Relaxed structures: Na2SrCdSb2

One point defect at a time was put into Na2SrCdSb2: Cd-on-Sr antisite; Cd vacancy; Sb vacancy (next to 2 Cd, 6 Na and 1 Sr). The perfect cell has 24 atoms. Its lattice was held, and the atoms relaxed.

Na2SrCdSb2 (Pmc21), relaxed in r2SCAN:
{"group": "Pmc2_1", "cell": {"a": 4.793, "b": 9.137, "c": 8.106}, "sites": [["Cd", "2b", 0.5, 0.1881, 0.8533], ["Na", "2a", 0, 0.3333, 0.1414], ["Na", "2b", 0.5, 0.4208, 0.4672], ["Sb", "2a", 0, 0.3449, 0.7576], ["Sb", "2b", 0.5, 0.1251, 0.2246], ["Sr", "2a", 0, 0.0578, 0.5105]]}

A neutral Cd-on-Sr antisite in Na2SrCdSb2 (Pmc21), 24-atom cell, relaxed in r2SCAN:
24
Lattice="-4.7925 0 -8.1058 4.7925 0 -8.1058 4.7925 -9.1368 0" pbc="T T T"
Na 0 -2.924 -13.273
Na 2.288 -5.262 -11.864
Cd 4.793 -7.827 -11.77
Cd 2.297 -1.72 -11.093
Sb 4.793 -3.09 -10.27
Sb 0 -3.274 -10.179
Sb 2.441 -8.012 -9.997
Sb 7.144 -8.012 -9.997
Na 0 -6.16 -9.214
Na 4.793 -6.013 -9.168
Sr 0 -0.616 -8.27
Sr 4.793 -0.523 -8.123
Na -2.512 -3.767 -7.937
Na 2.512 -3.767 -7.937
Cd 2.481 -7.531 -6.857
Cd 7.104 -7.531 -6.857
Sb 4.793 -5.978 -6.1
Sb 0 -6.276 -6.045
Sb -2.356 -1.231 -5.94
Sb 2.356 -1.231 -5.94
Na 0 -3.186 -5.296
Sr 4.793 -8.728 -4.188
Na 2.504 -5.262 -3.758
Cd 2.496 -1.72 -2.987

A neutral Cd-on-Sr antisite in Na2SrCdSb2 (Pmc21), 24-atom cell, relaxed in PBEsol:
24
Lattice="-4.7466 0 -8.0022 4.7466 0 -8.0022 4.7466 -9.0798 0" pbc="T T T"
Na 0 -2.903 -13.1
Cd 4.747 -7.878 -11.653
Na 2.298 -5.23 -11.717
Cd 2.28 -1.701 -10.929
Sb 4.747 -3.066 -10.135
Sb 0 -3.243 -10.028
Sb 2.416 -7.983 -9.864
Sb 7.077 -7.983 -9.864
Na 0 -6.121 -9.116
Na 4.747 -5.984 -9.081
Sr 0 -0.604 -8.153
Sr 4.747 -0.513 -8.019
Na -2.494 -3.747 -7.813
Na 2.494 -3.747 -7.813
Cd 2.463 -7.473 -6.806
Cd 7.031 -7.473 -6.806
Sb 0 -6.254 -5.963
Sb 4.747 -5.935 -6.016
Sb -2.343 -1.186 -5.844
Sb 2.343 -1.186 -5.844
Na 0 -3.159 -5.253
Sr 4.747 -8.662 -4.135
Na 2.449 -5.23 -3.715
Cd 2.467 -1.701 -2.927

A neutral Cd vacancy in Na2SrCdSb2 (Pmc21), 24-atom cell, relaxed in r2SCAN:
23
Lattice="-4.7925 0 -8.1058 4.7925 0 -8.1058 4.7925 -9.1368 0" pbc="T T T"
Sr 0.164 -0.325 -16.183
Na -0.034 -3.132 -13.29
Sr 4.843 -8.662 -12.234
Na 2.396 -5.349 -12.108
Cd 2.396 -1.76 -10.901
Sb 2.396 -7.937 -10.075
Sb -0.057 -3.045 -10.119
Sb 4.85 -3.045 -10.119
Sb 7.189 -8 -9.872
Na 0.037 -6.033 -9.325
Na 4.756 -6.033 -9.325
Sr -0.164 -0.325 -8.077
Na 2.396 -3.859 -7.842
Na -2.396 -3.9 -7.738
Cd 7.189 -7.383 -6.877
Sb 0.076 -6.082 -6.221
Sb 4.717 -6.082 -6.221
Sb 2.396 -1.141 -5.917
Sb -2.396 -1.315 -5.755
Na 0.034 -3.132 -5.185
Sr 4.742 -8.662 -4.128
Na 2.396 -5.379 -3.844
Cd 2.396 -1.627 -2.896

A neutral Cd vacancy in Na2SrCdSb2 (Pmc21), 24-atom cell, relaxed in PBEsol:
23
Lattice="-4.7466 0 -8.0022 4.7466 0 -8.0022 4.7466 -9.0798 0" pbc="T T T"
Sr 0.161 -0.31 -15.963
Na -0.036 -3.128 -13.139
Sr 4.794 -8.619 -12.062
Na 2.373 -5.329 -11.976
Cd 2.373 -1.734 -10.753
Sb -0.062 -3.002 -9.977
Sb 4.808 -3.002 -9.977
Sb 2.373 -7.89 -9.929
Sb 7.12 -7.97 -9.727
Na 0.029 -5.984 -9.238
Na 4.718 -5.984 -9.238
Sr -0.161 -0.31 -7.961
Na 2.373 -3.835 -7.75
Na -2.373 -3.879 -7.636
Cd 7.12 -7.335 -6.771
Sb 0.119 -6.084 -6.155
Sb 4.627 -6.084 -6.155
Sb 2.373 -1.112 -5.838
Sb -2.373 -1.283 -5.674
Na 0.036 -3.128 -5.137
Sr 4.699 -8.619 -4.06
Na 2.373 -5.35 -3.795
Cd 2.373 -1.599 -2.86

A neutral Sb vacancy (next to 2 Cd, 6 Na and 1 Sr) in Na2SrCdSb2 (Pmc21), 24-atom cell, spin-polarized, relaxed in r2SCAN:
23
Lattice="-4.7925 0 -8.1058 4.7925 0 -8.1058 4.7925 -9.1368 0" pbc="T T T"
Na 0 -3.041 -13.239
Sr 4.793 -8.481 -12.387
Na 2.055 -5.278 -11.737
Cd 2.348 -1.723 -11.017
Sb 4.793 -3.21 -10.382
Sb 2.393 -8.015 -9.976
Sb 7.192 -8.015 -9.976
Sb 0 -3.222 -10.047
Na 4.793 -6.138 -9.292
Na 0 -6.151 -8.88
Sr 4.793 -0.549 -8.254
Sr 0 -0.469 -8.177
Na -2.674 -3.784 -7.933
Na 2.674 -3.784 -7.933
Cd 2.188 -7.257 -6.796
Cd 7.397 -7.257 -6.796
Sb 4.793 -5.998 -6.19
Sb -2.414 -1.202 -5.902
Sb 2.414 -1.202 -5.902
Na 0 -3.212 -5.384
Sr 4.793 -8.659 -4.185
Na 2.738 -5.278 -3.632
Cd 2.445 -1.723 -2.912

A neutral Sb vacancy (next to 2 Cd, 6 Na and 1 Sr) in Na2SrCdSb2 (Pmc21), 24-atom cell, spin-polarized, relaxed in PBEsol:
23
Lattice="-4.7466 0 -8.0022 4.7466 0 -8.0022 4.7466 -9.0798 0" pbc="T T T"
Na 0 -3.022 -13.077
Sr 4.747 -8.428 -12.214
Na 2.054 -5.248 -11.605
Cd 2.32 -1.69 -10.869
Sb 4.747 -3.166 -10.272
Sb 0 -3.181 -9.908
Sb 2.367 -7.97 -9.829
Sb 7.126 -7.97 -9.829
Na 4.747 -6.085 -9.187
Na 0 -6.096 -8.729
Sr 4.747 -0.55 -8.148
Sr 0 -0.459 -8.067
Na -2.645 -3.758 -7.832
Na 2.645 -3.758 -7.832
Cd 2.18 -7.257 -6.715
Cd 7.313 -7.257 -6.715
Sb 4.747 -5.98 -6.108
Sb -2.389 -1.168 -5.823
Sb 2.389 -1.168 -5.823
Na 0 -3.238 -5.37
Sr 4.747 -8.61 -4.118
Na 2.693 -5.248 -3.603
Cd 2.427 -1.69 -2.867
